Monoclinic Na3ICl2 from first principles

Na3ICl2 was built from NaCl (Fm-3m) by replacing 33.3% of the Cl by I in an ordered pattern.

How was it computed?
VASP relaxed the cell in PBEsol, with PBE PAW potentials (Na_pv, Cl, I), a 370 eV cutoff, Gaussian smearing of 0.02 eV. That geometry also served for the hybrid HSE06@PBE (GPAW). A copy was also relaxed with the machine-learned potential SevenNet-0.

Computing times, on virtual CPUs of a shared server
Method | k-points | One run
PBEsol (VASP) | 4×5×5 | not given
HSE06@PBE (GPAW) | 3×3×3 | 3.6 min on 4 CPUs
SevenNet-0 | n/a | under 1 s on 1 CPU
One run is the wall time to compute the 12-atom cell from scratch, at fixed geometry with those k-points, plus any analysis of its bands, orbitals and charges, which differs between methods.

Spin-orbit coupling is left out of the properties listed below, though the crystal holds I. The formation energy's elemental references include the I2 molecule.

Where are the atoms?
{"space_group": "C2/c (No. 15)", "abc_angstrom": [7.208, 12.536, 7.196], "angles": [90, 109.15, 90], "sites": [["Na", "8f", 0.2183, 0.5952, 0.0016], ["Na", "4c", 0.25, 0.25, 0], ["I", "4e", 0, 0.0782, 0.75], ["Cl", "4e", 0, 0.2497, 0.25], ["Cl", "4e", 0, 0.584, 0.25]]}

What is known of its stability?
At 0 K, SevenNet-0 finds no imaginary vibration at the zone centre. Its PBEsol energy of mixing from NaCl and NaI in the Fm-3m structure is +33 meV/atom.

What does the calculation predict?
Method | Band gap (eV) | Formation energy (eV/atom) | Volume per atom (Å³) | Bulk modulus (GPa)
PBEsol | 3.79 | −1.664 | 25.60 | n/a
HSE06@PBE | 4.88 | n/a | n/a | n/a
SevenNet-0 | n/a | −1.683 | 26.97 | 18

In PBEsol the gap is direct in this ordered cell; the valence edge is mainly I p; the conduction edge is mainly Na s, Cl s and I s.